CaCuVF6 (P-31c)

The starting structure is that of LiSrVF6 (P-31c), with Li replaced by Cu, and Sr replaced by Ca.

Method
VASP relaxed the atoms and the lattice in PBE+U, with PBE PAW potentials (F, Ca_pv, V_pv, Cu), a 520 eV cutoff, Gaussian smearing of 0.05 eV, U = 3.25 eV on V d and 5×5×2 k-points along the computed cell's own vectors. r2SCAN was run once at that geometry, with no U, from the same starting spins. The spins are collinear and spin–orbit coupling is left out, so no moment has an orbital part. An atom's moment is the part within a sphere round it, so the atoms' moments needn't add up to the cell's. In a test, such moments on V to Ni lay typically 0.2 to 0.4 μB from measured ordered moments. In a test, a search of spin orders like the one below ended with antiparallel spins for three in four known antiferromagnets, and with parallel ones for seven in eight ferromagnets.

Computing times, on virtual CPUs of a shared server
Method | k-points | Work | Runs | Total CPU time
PBE+U (VASP) | 5×5×2 | 1 cell of 18 atoms, relaxed | 4 | 6.2 h
r2SCAN (VASP) | 5×5×2 | 1 cell of 18 atoms, fixed geometry | 1 | 10 h
A total includes any relaxation, mostly from another method's geometry, and further runs for band edges, spin states, other properties or references, whose cells and meshes can differ.

In a metal, r2SCAN tends to overstate moments. The PBE+U formation energy is against the pure elements, each relaxed by the same method but with no U on V. It includes the fitted corrections of Wang et al. (2021) that the Materials Project uses: −0.462 eV for each F and −1.700 eV for each V. In a test on known compounds, such values lay typically 0.05 eV per atom from measured enthalpies, and over 0.18 in one case of ten. It doesn't show whether the crystal is stable against other compounds.

Structure
The crystal is trigonal (P-31c). Its 18-atom cell in POSCAR format:
CaCuVF6
1.0
5.4377 0 0
-2.7189 4.7092 0
0 0 9.8572
F Ca V Cu
12 2 2 2
Direct
0.6722 0.034 0.6349
0.3278 0.966 0.3651
0.966 0.6383 0.6349
0.6722 0.6383 0.8651
0.034 0.3617 0.3651
0.3278 0.3617 0.1349
0.3617 0.3278 0.6349
0.966 0.3278 0.8651
0.6383 0.6722 0.3651
0.034 0.6722 0.1349
0.3617 0.034 0.8651
0.6383 0.966 0.1349
0 0 0.5
0 0 0
0.6667 0.3333 0.75
0.3333 0.6667 0.25
0.3333 0.6667 0.75
0.6667 0.3333 0.25

Spin moments in μB, in the same order of atoms:
PBE+U: 0.00 0.00 0.00 0.00 0.00 0.00 0.00 0.00 0.00 0.00 0.00 0.00 0.00 0.00 1.99 1.99 −0.09 −0.09
r2SCAN: 0.00 0.00 0.00 0.00 0.00 0.00 0.00 0.00 0.00 0.00 0.00 0.00 0.00 0.00 2.03 2.03 −0.17 −0.17

Results
Net spin moment of the 18-atom cell: PBE+U gives 4.00 μB, r2SCAN gives 4.00 μB
Formation energy: PBE+U gives −3.079 eV/atom
Volume: PBE+U gives 14.02 Å³ per atom

In PBE+U the state given has parallel spins, and no gap or one of under 0.1 eV. Its spins started with sizes of 3 μB on V and 1 μB on Cu. The crystal was first relaxed from a start with parallel spins, and one other pattern of signs was then tried at that geometry. The first state is the one given. The other had antiparallel spins that cancel, and lay within 1 meV per atom of V of it, above or below. So small a difference leaves the true order open. The relaxation kept the symmetry of the atoms and their starting spins. Any distortions of under 0.02 Å were then averaged out.